Relaxed structures: LiNbWO6

In LiNbWO6, one Li atom in 4 was replaced by Na or Zn. All runs used one cell of 36 atoms, in which the atoms and the lattice relaxed.

LiNbWO6 (R3), relaxed in PBE (VASP):
{"group": "R3", "cell": {"a": 5.253, "c": 13.733}, "sites": [["Li", "3a", 0, 0, 0.8005], ["Nb", "3a", 0, 0, 0.5165], ["O", "9b", 0.0078, 0.6196, 0.7489], ["O", "9b", 0.0928, 0.3467, 0.5824], ["W", "3a", 0, 0, 0.0161]]}

Na substituting for Li in LiNbWO6 (R3), 1 in 4, relaxed in PBE (VASP):
{"group": "R3", "cell": {"a": 10.659, "c": 13.702}, "sites": [["Li", "9b", 0.0006, 0.4986, 0.8024], ["Na", "3a", 0, 0, 0.7727], ["Nb", "3a", 0, 0, 0.521], ["Nb", "9b", 0.1666, 0.8319, 0.8494], ["O", "9b", 0.0061, 0.2857, 0.2482], ["O", "9b", 0.0085, 0.7917, 0.249], ["O", "9b", 0.0274, 0.1653, 0.4174], ["O", "9b", 0.035, 0.6754, 0.4178], ["O", "9b", 0.0471, 0.8842, 0.9155], ["O", "9b", 0.1225, 0.4545, 0.4143], ["O", "9b", 0.1618, 0.0295, 0.0815], ["O", "9b", 0.1722, 0.1207, 0.5875], ["W", "3a", 0, 0, 0.0146], ["W", "9b", 0.0075, 0.502, 0.0169]]}

Zn substituting for Li in LiNbWO6 (R3), 1 in 4, spin-polarized, relaxed in PBE (VASP):
{"group": "R3", "cell": {"a": 10.497, "c": 13.664}, "sites": [["Li", "9b", 0.0014, 0.502, 0.7933], ["Nb", "3a", 0, 0, 0.5166], ["Nb", "9b", 0.1602, 0.3375, 0.841], ["O", "9b", 0.0027, 0.793, 0.2539], ["O", "9b", 0.0085, 0.2959, 0.2521], ["O", "9b", 0.0278, 0.6694, 0.4204], ["O", "9b", 0.0278, 0.1714, 0.4192], ["O", "9b", 0.043, 0.8794, 0.9199], ["O", "9b", 0.1483, 0.4762, 0.4196], ["O", "9b", 0.1633, 0.0261, 0.0864], ["O", "9b", 0.1714, 0.1283, 0.5873], ["W", "3a", 0, 0, 0.0047], ["W", "9b", 0.0087, 0.5114, 0.0107], ["Zn", "3a", 0, 0, 0.7754]]}
